Relaxed structures: CuS2O7

Hydrostatic pressure was applied to CuS2O7. The atoms and the lattice relaxed at each pressure.

CuS2O7 (P-1), spin-polarized, relaxed in r2SCAN (VASP):
{"group": "P-1", "cell": {"a": 5.022, "b": 6.767, "c": 8.148, "alpha": 88.72, "beta": 89.96, "gamma": 77.9}, "sites": [["Cu", "1a", 0, 0, 0], ["Cu", "1h", 0.5, 0.5, 0.5], ["O", "2i", 0.0807, 0.2033, 0.1541], ["O", "2i", 0.1469, 0.467, 0.333], ["O", "2i", 0.1636, 0.126, 0.8191], ["O", "2i", 0.2224, 0.473, 0.8713], ["O", "2i", 0.2441, 0.692, 0.6305], ["O", "2i", 0.4154, 0.8063, 0.0679], ["O", "2i", 0.4534, 0.2688, 0.6443], ["S", "2i", 0.0428, 0.6342, 0.741], ["S", "2i", 0.3723, 0.2464, 0.8136]]}

CuS2O7 (P-1), at 3 GPa, spin-polarized, relaxed in r2SCAN (VASP):
{"group": "P-1", "cell": {"a": 4.906, "b": 6.606, "c": 8.006, "alpha": 90.85, "beta": 91.05, "gamma": 103.34}, "sites": [["Cu", "1a", 0, 0, 0], ["Cu", "1h", 0.5, 0.5, 0.5], ["O", "2i", 0.1114, 0.8124, 0.1641], ["O", "2i", 0.1487, 0.5317, 0.343], ["O", "2i", 0.1541, 0.8683, 0.8178], ["O", "2i", 0.2181, 0.5152, 0.8723], ["O", "2i", 0.2377, 0.2951, 0.6276], ["O", "2i", 0.4204, 0.1957, 0.0518], ["O", "2i", 0.4682, 0.737, 0.6504], ["S", "2i", 0.0323, 0.356, 0.7351], ["S", "2i", 0.372, 0.7519, 0.8188]]}

CuS2O7 (P-1), at 3 GPa, spin-polarized, relaxed in PBEsol (VASP):
{"group": "P-1", "cell": {"a": 4.934, "b": 6.602, "c": 7.984, "alpha": 90.69, "beta": 90.68, "gamma": 102.87}, "sites": [["Cu", "1a", 0, 0, 0], ["Cu", "1h", 0.5, 0.5, 0.5], ["O", "2i", 0.1106, 0.8113, 0.161], ["O", "2i", 0.1454, 0.5287, 0.3428], ["O", "2i", 0.1556, 0.8718, 0.8151], ["O", "2i", 0.2202, 0.516, 0.8743], ["O", "2i", 0.2417, 0.2934, 0.6287], ["O", "2i", 0.4184, 0.1947, 0.0537], ["O", "2i", 0.4669, 0.7359, 0.6462], ["S", "2i", 0.0354, 0.3576, 0.7363], ["S", "2i", 0.3728, 0.7524, 0.8175]]}

CuS2O7 (P-1), at 9 GPa, spin-polarized, relaxed in r2SCAN (VASP):
{"group": "P-1", "cell": {"a": 4.538, "b": 6.427, "c": 8.075, "alpha": 90.28, "beta": 94.92, "gamma": 105.77}, "sites": [["Cu", "1a", 0, 0, 0], ["Cu", "1h", 0.5, 0.5, 0.5], ["O", "2i", 0.1222, 0.8573, 0.8212], ["O", "2i", 0.1516, 0.5162, 0.3635], ["O", "2i", 0.1863, 0.8252, 0.1915], ["O", "2i", 0.2141, 0.271, 0.6221], ["O", "2i", 0.2182, 0.5014, 0.8634], ["O", "2i", 0.4143, 0.1945, 0.0321], ["O", "2i", 0.4866, 0.7636, 0.6638], ["S", "2i", 0.0035, 0.341, 0.72], ["S", "2i", 0.3702, 0.7551, 0.8226]]}
